AuSbSeTe (P3m1)

This crystal was built from AgSbSeTe (P3m1; itself made from MnTe by substitution) by replacing Ag by Au.

PBE: plane-wave DFT (Quantum ESPRESSO), gave the structure

Computing times, on virtual CPUs of a shared server
Method | k-points | One run
PBE (Quantum ESPRESSO) | 7×7×4 | 5.2 min on 1 CPU
PBE0 (PySCF) | 4×4×2 | not given
One run is the wall time to compute the 4-atom cell from scratch, at fixed geometry with those k-points, plus any analysis of its bands, orbitals and charges, which differs between methods.

A machine-learned potential finds that this structure, once disturbed, distorts and gains at least 66 meV per atom.

data_AuSbSeTe
_symmetry_space_group_name_H-M 'P3m1'
_symmetry_Int_Tables_number 156
_cell_length_a 4.168
_cell_length_b 4.168
_cell_length_c 7
_cell_angle_alpha 90
_cell_angle_beta 90
_cell_angle_gamma 120
loop_
_atom_site_label
_atom_site_fract_x
_atom_site_fract_y
_atom_site_fract_z
Se1 0.3333 0.6667 0.2652
Au1 0 0 0.4882
Sb1 0 0 0.0134
Te1 0.6667 0.3333 0.7332

Property | PBE
Formation energy (eV/atom) | 0.005
Volume per atom (Å³) | 26.33
Highest TO phonon at Γ (cm⁻¹) | 134

It has no band gap in PBE. The machine-learned potential SevenNet-l3i5 has no result, as it relaxes the crystal to another structure.

At 0 K, PBE finds no imaginary vibration at the zone centre.